RbKCdSi (Amm2)

RbKCdSi was derived from RbKCdSn (Amm2) by replacing Sn by Si.

How was it computed?
VASP relaxed the cell in r2SCAN, with PBE PAW potentials (Si, K_sv, Rb_sv, Cd), a 450 eV cutoff, Gaussian smearing of 0.02 eV. That geometry also served for the hybrid HSE06 (VASP). A copy was also relaxed with PBEsol (VASP) and the machine-learned potential PET-OMat-S.

Computing times, on virtual CPUs of a shared Intel Xeon server
Method | k-points | One run
r2SCAN (VASP) | 4×4×4 | not given
r2SCAN (GPAW) | 4×4×4 | 5.1 min on 8 CPUs
PBEsol (VASP) | 4×4×4 | not given
SCAN (VASP) | 4×4×4 | not given
r2SCAN0 (VASP) | 3×2×2 | not given
HSE06 (VASP) | 3×2×2 | not given
PET-OMat-S | n/a | under 1 s on 1 CPU
One run is the wall time to compute the 8-atom cell from scratch, at fixed geometry with those k-points, plus any analysis of its bands, orbitals and charges, which differs between methods.

What does the calculation predict?
Property | Method and value
Band gap (eV) | r2SCAN gives 0.30, HSE06 gives 0.49, PBEsol gives 0.13
Formation energy (eV/atom) | r2SCAN gives −0.069, PBEsol gives −0.002, PET-OMat-S gives −0.011
Volume per atom (Å³) | r2SCAN gives 35.02, PBEsol gives 33.81, PET-OMat-S gives 36.10
Bulk modulus (GPa) | r2SCAN gives 17, PBEsol gives 17, PET-OMat-S gives 13
Harmonic-mean electron mass (m_e) | r2SCAN gives 0.548
Harmonic-mean hole mass (m_e) | r2SCAN gives 0.97
Shear modulus (GPa) | r2SCAN gives 9, PBEsol gives 9, PET-OMat-S gives 7

In r2SCAN the gap is indirect; the valence edge is mainly Si p; the conduction edge is mainly Cd p and Si p. r2SCAN0 typically makes a semiconductor's gap 0.7 eV too wide. The hybrid r2SCAN0 in the program VASP disagrees on the band gap, giving 1.15 eV.

What is known of its stability?
At 0 K, PBEsol finds no imaginary vibration at the zone centre.

Where are the atoms?
The crystal is orthorhombic, Amm2 (No. 38), with a = 6.360 Å, b = 10.750 Å, c = 8.195 Å. Its sites are K 4e (1/2, 0.1695, 0.291); Rb 4d (0, 0.1692, 0.013); Cd 4c (0.250, 0, 0.648); Si 2a (0, 0, 0.405), 2b (1/2, 0, 0.892).